Relaxed structures: MoReS3Se

Biaxial strain was applied to MoReS3Se in the (0001) plane. Positive strain is tensile. The atoms and the rest of the lattice relaxed, so that the only stress is the imposed one.

MoReS3Se (P3m1), spin-polarized, unstable to distortion according to a learned potential, relaxed in PBE+D3(BJ) (VASP):
{"group": "P3m1", "cell": {"a": 3.172, "c": 24.307}, "sites": [["Mo", "1a", 0, 0, 0.1273], ["Mo", "1a", 0, 0, 0.6256], ["Re", "1c", "2/3", "1/3", 0.3716], ["Re", "1c", "2/3", "1/3", 0.8823], ["S", "1a", 0, 0, 0.3083], ["S", "1a", 0, 0, 0.4351], ["S", "1a", 0, 0, 0.9439], ["S", "1c", "2/3", "1/3", 0.0631], ["S", "1c", "2/3", "1/3", 0.1914], ["S", "1c", "2/3", "1/3", 0.6892], ["Se", "1a", 0, 0, 0.8077], ["Se", "1c", "2/3", "1/3", 0.5544]]}

MoReS3Se (P3m1), +1.2% biaxial strain in the (0001) plane, spin-polarized, relaxed in PBE+D3(BJ) (VASP):
{"group": "P3m1", "cell": {"a": 3.21, "c": 24.127}, "sites": [["Mo", "1a", 0, 0, 0.127], ["Mo", "1a", 0, 0, 0.6262], ["Re", "1c", "2/3", "1/3", 0.3718], ["Re", "1c", "2/3", "1/3", 0.8818], ["S", "1a", 0, 0, 0.3092], ["S", "1a", 0, 0, 0.4345], ["S", "1a", 0, 0, 0.9429], ["S", "1c", "2/3", "1/3", 0.0628], ["S", "1c", "2/3", "1/3", 0.191], ["S", "1c", "2/3", "1/3", 0.6897], ["Se", "1a", 0, 0, 0.8081], ["Se", "1c", "2/3", "1/3", 0.555]]}

MoReS3Se (P3m1), +2.4% biaxial strain in the (0001) plane, spin-polarized, relaxed in PBE+D3(BJ) (VASP):
{"group": "P3m1", "cell": {"a": 3.248, "c": 23.958}, "sites": [["Mo", "1a", 0, 0, 0.1265], ["Mo", "1a", 0, 0, 0.6268], ["Re", "1c", "2/3", "1/3", 0.3719], ["Re", "1c", "2/3", "1/3", 0.8811], ["S", "1a", 0, 0, 0.3101], ["S", "1a", 0, 0, 0.434], ["S", "1a", 0, 0, 0.9419], ["S", "1c", "2/3", "1/3", 0.0625], ["S", "1c", "2/3", "1/3", 0.1904], ["S", "1c", "2/3", "1/3", 0.6903], ["Se", "1a", 0, 0, 0.8089], ["Se", "1c", "2/3", "1/3", 0.5557]]}

MoReS3Se (P3m1), +3.6% biaxial strain in the (0001) plane, spin-polarized, relaxed in PBE+D3(BJ) (VASP):
{"group": "P3m1", "cell": {"a": 3.286, "c": 23.829}, "sites": [["Mo", "1a", 0, 0, 0.1261], ["Mo", "1a", 0, 0, 0.6272], ["Re", "1c", "2/3", "1/3", 0.372], ["Re", "1c", "2/3", "1/3", 0.8807], ["S", "1a", 0, 0, 0.311], ["S", "1a", 0, 0, 0.4332], ["S", "1a", 0, 0, 0.941], ["S", "1c", "2/3", "1/3", 0.0623], ["S", "1c", "2/3", "1/3", 0.1898], ["S", "1c", "2/3", "1/3", 0.6904], ["Se", "1a", 0, 0, 0.81], ["Se", "1c", "2/3", "1/3", 0.5563]]}

MoReS3Se (P3m1), +3.6% biaxial strain in the (0001) plane, other dimensions held, spin-polarized, relaxed in PBE+D3(BJ) (VASP):
{"group": "P3m1", "cell": {"a": 3.286, "c": 24.307}, "sites": [["Mo", "1a", 0, 0, 0.126], ["Mo", "1a", 0, 0, 0.6274], ["Re", "1c", "2/3", "1/3", 0.3723], ["Re", "1c", "2/3", "1/3", 0.8803], ["S", "1a", 0, 0, 0.3123], ["S", "1a", 0, 0, 0.4323], ["S", "1a", 0, 0, 0.9395], ["S", "1c", "2/3", "1/3", 0.0634], ["S", "1c", "2/3", "1/3", 0.1886], ["S", "1c", "2/3", "1/3", 0.6895], ["Se", "1a", 0, 0, 0.8107], ["Se", "1c", "2/3", "1/3", 0.5578]]}
